Relaxed structures: AuPdSn2

Films of AuPdSn2 with (11-20) faces were cut to different thicknesses. Each has the bulk's composition, and bare surfaces. The in-plane lattice was held at the bulk's, and all atoms relaxed.

AuPdSn2 (P-3m1), relaxed in PBE (Quantum ESPRESSO):
{"group": "P-3m1", "cell": {"a": 4.23, "c": 5.676}, "sites": [["Au", "1a", 0, 0, 0], ["Pd", "1b", 0, 0, 0.5], ["Sn", "2d", "1/3", "2/3", 0.2656]]}

The (11-20) surface of AuPdSn2 (P-3m1), 4.2 Å film, relaxed in PBE (Quantum ESPRESSO):
8
Lattice="5.6755 0 0 0 7.3267 0 0 0 15.1059" pbc="T T F"
Sn 4.175 1.826 6.074
Sn 1.5 5.501 6.074
Au 0 3.663 7.545
Pd 2.838 3.663 7.547
Au 0 0 7.561
Pd 2.838 0 7.559
Sn 1.5 1.837 9.032
Sn 4.175 5.489 9.032

The (11-20) surface of AuPdSn2 (P-3m1), 6.3 Å film, relaxed in PBE (Quantum ESPRESSO):
12
Lattice="5.6755 0 0 0 7.3267 0 0 0 17.2118" pbc="T T F"
Sn 4.177 1.29 6.549
Sn 1.499 6.037 6.549
Pd 2.838 3.663 6.631
Au 0 3.663 6.703
Au 0 0 8.606
Pd 2.838 0 8.606
Sn 1.584 2.356 8.606
Sn 4.091 4.971 8.606
Au 0 3.663 10.509
Pd 2.838 3.663 10.581
Sn 4.177 1.29 10.663
Sn 1.499 6.037 10.663

The (11-20) surface of AuPdSn2 (P-3m1), 8.4 Å film, relaxed in PBE (Quantum ESPRESSO):
16
Lattice="5.6755 0 0 0 7.3267 0 0 0 19.3178" pbc="T T F"
Sn 4.21 1.264 6.482
Sn 1.466 6.062 6.482
Au 0 3.663 6.613
Pd 2.838 3.663 6.609
Pd 2.838 0 8.526
Au 0 0 8.61
Sn 1.548 2.422 8.604
Sn 4.128 4.905 8.604
Sn 4.128 1.241 10.713
Au 0 3.663 10.708
Sn 1.548 6.085 10.713
Pd 2.838 3.663 10.792
Au 0 0 12.705
Pd 2.838 0 12.709
Sn 1.466 2.399 12.836
Sn 4.21 4.928 12.836
